Relaxed structures: Pd3Se

Films of Pd3Se were cut with (100) or (110) faces. Each has the bulk's composition, and bare surfaces. The in-plane lattice was held at the bulk's, and all atoms relaxed.

Pd3Se (I-4), relaxed in r2SCAN:
{"group": "I-4", "cell": {"a": 10.212, "c": 4.891}, "sites": [["Pd", "8g", 0.0231, 0.6416, 0.5019], ["Pd", "8g", 0.0863, 0.1045, 0.7225], ["Pd", "8g", 0.1816, 0.2136, 0.2409], ["Se", "8g", 0.0257, 0.7217, 0.0014]]}

The (100) surface of Pd3Se (I-4), 12.6 Å film, relaxed in PBEsol:
40
Lattice="4.848 0 0 0 10.0873 0 0 0 25.3343" pbc="T T F"
Se 1.82 9.139 6.713
Pd 4.208 9.865 7.205
Se 2.954 4.876 7.316
Pd 4.079 2.666 7.37
Pd 3.141 7.221 7.661
Pd 0.496 5.278 7.994
Pd 1.944 1.039 8.084
Pd 0.696 8.043 8.635
Se 0.984 3.05 9.089
Pd 4.455 1.102 9.582
Pd 2.958 9.045 9.723
Pd 3.343 3.809 9.811
Pd 3.984 6.496 10.282
Se 1.592 7.013 10.708
Pd 2.073 1.359 10.904
Pd 1.019 4.48 11.194
Pd 0.386 9.156 11.234
Pd 4.423 2.137 12.067
Se 3.586 4.55 12.248
Pd 2.844 8.411 12.455
Pd 0.42 6.72 12.88
Se 1.162 0.493 13.086
Pd 1.999 2.907 13.267
Pd 3.443 0.563 14.14
Pd 2.81 5.975 14.1
Pd 4.497 3.685 14.43
Se 4.016 8.118 14.626
Pd 1.56 8.635 15.052
Pd 0.919 1.234 15.523
Pd 0.534 6.086 15.611
Pd 2.031 3.942 15.753
Se 3.408 1.994 16.245
Pd 3.12 7.088 16.699
Pd 4.368 4.005 17.251
Pd 2.92 9.853 17.341
Pd 0.717 7.91 17.674
Se 0.53 0.167 18.018
Pd 1.655 2.378 17.964
Pd 1.784 5.266 18.129
Se 4.244 5.992 18.621

The (100) surface of Pd3Se (I-4), 12.6 Å film, relaxed in r2SCAN:
40
Lattice="4.8901 0 0 0 10.2134 0 0 0 25.3343" pbc="T T F"
Se 1.844 9.336 6.679
Se 3.032 5.035 7.245
Pd 4.267 10.042 7.171
Pd 4.13 2.784 7.309
Pd 3.204 7.393 7.588
Pd 0.546 5.374 7.932
Pd 1.977 1.152 8.011
Pd 0.734 8.17 8.596
Se 0.98 3.134 9.062
Pd 4.488 1.185 9.539
Pd 2.987 9.233 9.682
Pd 3.346 3.936 9.783
Pd 3.974 6.666 10.249
Se 1.543 7.12 10.705
Pd 2.079 1.405 10.874
Pd 1.004 4.572 11.193
Pd 0.38 9.316 11.211
Pd 4.435 2.163 12.074
Se 3.617 4.57 12.265
Pd 2.859 8.509 12.429
Pd 0.414 6.811 12.905
Se 1.172 0.537 13.07
Pd 1.99 2.944 13.261
Pd 3.449 0.534 14.142
Pd 2.825 6.004 14.123
Pd 4.525 3.702 14.461
Se 3.988 8.2 14.63
Pd 1.529 8.654 15.086
Pd 0.901 1.171 15.551
Pd 0.542 6.087 15.652
Pd 2.043 3.922 15.795
Se 3.425 1.973 16.272
Pd 3.179 7.15 16.738
Pd 4.422 3.955 17.323
Pd 2.991 9.946 17.402
Pd 0.759 7.927 17.747
Pd 1.685 2.323 18.025
Se 0.587 0.071 18.089
Pd 1.822 5.278 18.164
Se 4.289 5.985 18.655

The (110) surface of Pd3Se (I-4), 14.3 Å film, relaxed in PBEsol:
32
Lattice="4.848 0 0 -2.424 7.1328 0 0 0 26.9181" pbc="T T F"
Pd -0.177 1.785 6.722
Pd 2.123 3.234 6.945
Se -1.583 6.474 7.531
Pd -0.16 4.435 7.819
Pd 0.914 6.949 8.376
Se 3.456 2.38 8.693
Pd 1.075 1.29 9.035
Pd 2.314 4.687 9.231
Pd 0.136 3.514 10.527
Pd -0.891 6.325 10.882
Pd 3.912 0.896 11.125
Se 1.41 5.546 11.308
Se 1.463 1.63 11.553
Pd 2.758 3.637 12.106
Pd 2.547 6.365 13.333
Pd 0.096 4.929 13.364
Pd 2.547 0.768 13.585
Pd 0.096 2.204 13.554
Pd 2.758 3.496 14.812
Se 1.463 5.503 15.365
Se 1.41 1.586 15.61
Pd -0.936 6.237 15.793
Pd 3.957 0.808 16.036
Pd 0.136 3.618 16.391
Pd 2.314 2.446 17.687
Pd 1.075 5.843 17.883
Se -1.392 4.753 18.225
Pd 0.914 0.183 18.542
Pd -0.16 2.697 19.099
Se 3.265 0.659 19.387
Pd 2.123 3.898 19.973
Pd -0.177 5.347 20.196
